Relaxed structures: Ga2PSb

In Ga2PSb, every Ga atom was replaced by B, Al or In. Each began in the structure of Ga2PSb, and the atoms and the lattice relaxed within its symmetry.

Ga2PSb (R3m), relaxed in r2SCAN+SOC (our DFT code):
{"group": "R3m", "cell": {"a": 4.101, "c": 40.22}, "sites": [["Ga", "3a", 0, 0, 0.2572], ["Ga", "3a", 0, 0, 0.4996], ["Ga", "3a", 0, 0, 0.7426], ["Ga", "3a", 0, 0, 0.9999], ["P", "3a", 0, 0, 0.6841], ["P", "3a", 0, 0, 0.941], ["Sb", "3a", 0, 0, 0.1912], ["Sb", "3a", 0, 0, 0.4344]]}

Ga2PSb (R3m), relaxed in HISS+SOC (our DFT code):
{"group": "R3m", "cell": {"a": 4.073, "c": 40.06}, "sites": [["Ga", "3a", 0, 0, 0], ["Ga", "3a", 0, 0, 0.2567], ["Ga", "3a", 0, 0, 0.4996], ["Ga", "3a", 0, 0, 0.7429], ["P", "3a", 0, 0, 0.6843], ["P", "3a", 0, 0, 0.9411], ["Sb", "3a", 0, 0, 0.191], ["Sb", "3a", 0, 0, 0.4344]]}

B2PSb (R3m), relaxed in r2SCAN+SOC (our DFT code):
{"group": "R3m", "cell": {"a": 3.473, "c": 34.07}, "sites": [["B", "3a", 0, 0, 0.2579], ["B", "3a", 0, 0, 0.4993], ["B", "3a", 0, 0, 0.7417], ["B", "3a", 0, 0, 0.9999], ["P", "3a", 0, 0, 0.685], ["P", "3a", 0, 0, 0.9423], ["Sb", "3a", 0, 0, 0.1906], ["Sb", "3a", 0, 0, 0.4334]]}

B2PSb (R3m), relaxed in HISS+SOC (our DFT code):
{"group": "R3m", "cell": {"a": 3.446, "c": 33.817}, "sites": [["B", "3a", 0, 0, 0], ["B", "3a", 0, 0, 0.2581], ["B", "3a", 0, 0, 0.5007], ["B", "3a", 0, 0, 0.7423], ["P", "3a", 0, 0, 0.0578], ["P", "3a", 0, 0, 0.315], ["Sb", "3a", 0, 0, 0.5666], ["Sb", "3a", 0, 0, 0.8095]]}

Al2PSb (R3m), relaxed in r2SCAN+SOC (our DFT code):
{"group": "R3m", "cell": {"a": 4.115, "c": 40.515}, "sites": [["Al", "3a", 0, 0, 0.2574], ["Al", "3a", 0, 0, 0.4998], ["Al", "3a", 0, 0, 0.7422], ["Al", "3a", 0, 0, 0.9998], ["P", "3a", 0, 0, 0.6836], ["P", "3a", 0, 0, 0.9411], ["Sb", "3a", 0, 0, 0.1918], ["Sb", "3a", 0, 0, 0.4344]]}

Al2PSb (R3m), relaxed in HISS+SOC (our DFT code):
{"group": "R3m", "cell": {"a": 4.095, "c": 40.356}, "sites": [["Al", "3a", 0, 0, 0.0002], ["Al", "3a", 0, 0, 0.2577], ["Al", "3a", 0, 0, 0.5002], ["Al", "3a", 0, 0, 0.7427], ["P", "3a", 0, 0, 0.0589], ["P", "3a", 0, 0, 0.3163], ["Sb", "3a", 0, 0, 0.5656], ["Sb", "3a", 0, 0, 0.8083]]}

In2PSb (R3m), relaxed in r2SCAN+SOC (our DFT code):
{"group": "R3m", "cell": {"a": 4.403, "c": 43.304}, "sites": [["In", "3a", 0, 0, 0], ["In", "3a", 0, 0, 0.2572], ["In", "3a", 0, 0, 0.5004], ["In", "3a", 0, 0, 0.743], ["P", "3a", 0, 0, 0.0594], ["P", "3a", 0, 0, 0.3161], ["Sb", "3a", 0, 0, 0.5653], ["Sb", "3a", 0, 0, 0.8086]]}

In2PSb (R3m), relaxed in HISS+SOC (our DFT code):
{"group": "R3m", "cell": {"a": 4.364, "c": 42.999}, "sites": [["In", "3a", 0, 0, 0], ["In", "3a", 0, 0, 0.257], ["In", "3a", 0, 0, 0.5004], ["In", "3a", 0, 0, 0.7434], ["P", "3a", 0, 0, 0.0593], ["P", "3a", 0, 0, 0.316], ["Sb", "3a", 0, 0, 0.5652], ["Sb", "3a", 0, 0, 0.8087]]}

Al2PSb (R3m), held on the lattice of Ga2PSb, relaxed in r2SCAN (our DFT code):
{"group": "R3m", "cell": {"a": 4.101, "c": 40.223}, "sites": [["Al", "3a", 0, 0, 0.0001], ["Al", "3a", 0, 0, 0.2578], ["Al", "3a", 0, 0, 0.5002], ["Al", "3a", 0, 0, 0.7425], ["P", "3a", 0, 0, 0.059], ["P", "3a", 0, 0, 0.3165], ["Sb", "3a", 0, 0, 0.5656], ["Sb", "3a", 0, 0, 0.8082]]}

Al2PSb (R3m), held on the lattice of Ga2PSb, relaxed in PBEsol (our DFT code):
{"group": "R3m", "cell": {"a": 4.087, "c": 40.116}, "sites": [["Al", "3a", 0, 0, 0.2577], ["Al", "3a", 0, 0, 0.4998], ["Al", "3a", 0, 0, 0.742], ["Al", "3a", 0, 0, 0.9999], ["P", "3a", 0, 0, 0.6832], ["P", "3a", 0, 0, 0.941], ["Sb", "3a", 0, 0, 0.192], ["Sb", "3a", 0, 0, 0.4344]]}

Al2PSb (R3m), held on the lattice of Ga2PSb, relaxed in r2SCAN+SOC (our DFT code):
{"group": "R3m", "cell": {"a": 4.101, "c": 40.22}, "sites": [["Al", "3a", 0, 0, 0.0001], ["Al", "3a", 0, 0, 0.2578], ["Al", "3a", 0, 0, 0.5002], ["Al", "3a", 0, 0, 0.7425], ["P", "3a", 0, 0, 0.059], ["P", "3a", 0, 0, 0.3165], ["Sb", "3a", 0, 0, 0.5656], ["Sb", "3a", 0, 0, 0.8082]]}

Al2PSb (R3m), held on the lattice of Ga2PSb, relaxed in HISS+SOC (our DFT code):
{"group": "R3m", "cell": {"a": 4.074, "c": 40.061}, "sites": [["Al", "3a", 0, 0, 0.2574], ["Al", "3a", 0, 0, 0.4998], ["Al", "3a", 0, 0, 0.7422], ["Al", "3a", 0, 0, 0.9998], ["P", "3a", 0, 0, 0.6835], ["P", "3a", 0, 0, 0.9411], ["Sb", "3a", 0, 0, 0.1918], ["Sb", "3a", 0, 0, 0.4344]]}

Al2PSb (R3m), held on the lattice of Ga2PSb, relaxed in LDA (CP2K):
{"group": "R3m", "cell": {"a": 4.058, "c": 39.786}, "sites": [["Al", "3a", 0, 0, 0.0001], ["Al", "3a", 0, 0, 0.2576], ["Al", "3a", 0, 0, 0.5002], ["Al", "3a", 0, 0, 0.7426], ["P", "3a", 0, 0, 0.059], ["P", "3a", 0, 0, 0.3165], ["Sb", "3a", 0, 0, 0.5656], ["Sb", "3a", 0, 0, 0.8083]]}
